Relaxed structures: FeS

The amount of Au in a sheet of FeS was varied, by putting it in place of one Fe atom in cells of 36, 16 and 8 atoms. In each cell the atoms and the in-plane lattice relaxed.

A sheet of FeS, relaxed in LDA (VASP):
4
Lattice="3.5191 0 0 0 3.5191 0 0 0 15.4287" pbc="T T F"
S 0 1.76 6.509
Fe 0 0 7.714
Fe 1.76 1.76 7.714
S 1.76 0 8.92

Au substituting for Fe in a sheet of FeS, 5.56% Au, relaxed in LDA (VASP):
36
Lattice="10.6416 0 0 0 10.6416 0 0 0 15.4287" pbc="T T F"
S 3.61 5.3 6.44
S 10.578 5.3 6.44
S 3.61 8.888 6.44
S 10.578 8.888 6.44
S 3.845 1.774 6.501
S 10.343 1.774 6.501
S 7.094 5.289 6.55
S 7.094 8.9 6.55
S 7.094 1.774 6.662
Fe 1.774 5.367 7.541
Fe 1.774 8.822 7.541
Fe 3.563 7.094 7.595
Fe 10.626 7.094 7.595
Au 1.774 1.774 7.714
Fe 3.57 3.57 7.714
Fe 10.619 3.57 7.714
Fe 5.32 5.32 7.714
Fe 8.869 5.32 7.714
Fe 7.094 7.094 7.714
Fe 5.32 8.869 7.714
Fe 8.869 8.869 7.714
Fe 3.57 10.619 7.714
Fe 10.619 10.619 7.714
Fe 7.094 3.563 7.834
Fe 7.094 10.626 7.834
Fe 5.367 1.774 7.887
Fe 8.822 1.774 7.887
S 1.774 7.094 8.767
S 1.774 3.845 8.928
S 5.289 7.094 8.879
S 8.9 7.094 8.879
S 1.774 10.343 8.928
S 5.3 3.61 8.989
S 8.888 3.61 8.989
S 5.3 10.578 8.989
S 8.888 10.578 8.989

Au substituting for Fe in a sheet of FeS, 5.56% Au, relaxed in PBE (CP2K):
36
Lattice="10.8739 0 0 0 10.8739 0 0 0 15.4287" pbc="T T F"
S 3.682 5.423 6.423
S 10.816 5.423 6.423
S 3.682 9.076 6.423
S 10.816 9.076 6.423
S 3.922 1.812 6.466
S 10.576 1.812 6.466
S 7.249 5.411 6.519
S 7.249 9.087 6.519
S 7.249 1.812 6.617
Fe 1.812 5.486 7.562
Fe 3.64 7.249 7.611
Fe 10.858 7.249 7.611
Fe 1.812 9.013 7.562
Au 1.812 1.812 7.714
Fe 3.65 3.65 7.714
Fe 10.849 3.65 7.714
Fe 5.437 5.437 7.714
Fe 9.061 5.437 7.714
Fe 7.249 7.249 7.714
Fe 5.437 9.061 7.714
Fe 9.061 9.061 7.714
Fe 3.65 10.849 7.714
Fe 10.849 10.849 7.714
Fe 7.249 3.64 7.818
Fe 7.249 10.858 7.818
Fe 5.486 1.812 7.866
Fe 9.013 1.812 7.866
S 1.812 7.249 8.812
S 5.411 7.249 8.91
S 9.087 7.249 8.91
S 5.423 3.682 9.006
S 9.076 3.682 9.006
S 1.812 3.922 8.963
S 1.812 10.576 8.963
S 5.423 10.816 9.006
S 9.076 10.816 9.006

Au substituting for Fe in a sheet of FeS, 12.5% Au, relaxed in LDA (VASP):
16
Lattice="7.1685 0 0 0 7.1685 0 0 0 15.4287" pbc="T T F"
S 3.83 1.792 6.483
S 6.922 1.792 6.483
S 3.631 5.376 6.491
S 7.122 5.376 6.491
Fe 1.792 5.376 7.583
Au 1.792 1.792 7.714
Fe 3.6 3.6 7.714
Fe 7.152 3.6 7.714
Fe 5.376 5.376 7.714
Fe 3.6 7.152 7.714
Fe 7.152 7.152 7.714
Fe 5.376 1.792 7.845
S 5.376 3.631 8.938
S 1.792 3.83 8.946
S 1.792 6.922 8.946
S 5.376 7.122 8.938

Au substituting for Fe in a sheet of FeS, 12.5% Au, relaxed in PBE (CP2K):
16
Lattice="7.33 0 0 0 7.33 0 0 0 15.4287" pbc="T T F"
S 3.906 1.832 6.446
S 7.089 1.832 6.446
S 3.704 5.497 6.473
S 7.291 5.497 6.473
Fe 1.832 5.497 7.612
Au 1.832 1.832 7.714
Fe 3.682 3.682 7.714
Fe 7.313 3.682 7.714
Fe 5.497 5.497 7.714
Fe 3.682 7.313 7.714
Fe 7.313 7.313 7.714
Fe 5.497 1.832 7.816
S 5.497 3.704 8.956
S 1.832 3.906 8.983
S 1.832 7.089 8.983
S 5.497 7.291 8.956

Au substituting for Fe in a sheet of FeS, 25% Au, relaxed in LDA (VASP):
8
Lattice="-3.6317 3.6317 0 -3.6317 -3.6317 0 0 0 15.4287" pbc="T T F"
S -3.836 -1.816 6.421
S -3.428 1.816 6.421
Au -1.816 -1.816 7.714
Fe -3.632 0 7.714
Fe 0 0 7.714
Fe -1.816 1.816 7.714
S -5.448 -0.204 9.007
S -1.816 0.204 9.007

Au substituting for Fe in a sheet of FeS, 25% Au, relaxed in PBEsol (GPAW):
8
Lattice="-3.6738 3.6738 0 -3.6738 -3.6738 0 0 0 15.4287" pbc="T T F"
S -3.883 -1.837 6.407
S -3.464 1.837 6.407
Au -1.837 -1.837 7.714
Fe -3.674 0 7.714
Fe 0 0 7.714
Fe -1.837 1.837 7.714
S -5.511 -0.209 9.022
S -1.837 0.209 9.022

Au substituting for Fe in a sheet of FeS, 25% Au, relaxed in PBE (CP2K):
8
Lattice="-3.7195 3.7195 0 -3.7195 -3.7195 0 0 0 15.4287" pbc="T T F"
S -3.929 -1.86 6.398
S -3.51 1.86 6.398
Au -1.86 -1.86 7.714
Fe -3.72 0 7.714
Fe 0 0 7.714
Fe -1.86 1.86 7.714
S -5.579 -0.209 9.03
S -1.86 0.209 9.03
